Relaxed structures: WMoTe4

One point defect at a time was put into WMoTe4: Mo-on-Te antisite (next to 3 W); H interstitial. The perfect cell has 24 atoms. Its lattice was held, and the atoms relaxed.

A neutral H interstitial in WMoTe4 (P-6m2), 24-atom cell, relaxed in rev-vdW-DF2 (VASP):
{"group": "P-6m2", "cell": {"a": 7.071, "c": 14.093}, "sites": [["H", "1b", 0, 0, 0.5], ["Mo", "1e", "2/3", "1/3", 0], ["Mo", "3j", 0.1664, 0.3328, 0], ["Te", "2h", "1/3", "2/3", 0.1285], ["Te", "2i", "2/3", "1/3", 0.3746], ["Te", "6n", 0.1694, 0.3388, 0.3667], ["Te", "6n", 0.3333, 0.1667, 0.129], ["W", "1d", "1/3", "2/3", 0.5], ["W", "3k", 0.3201, 0.1601, 0.5]]}
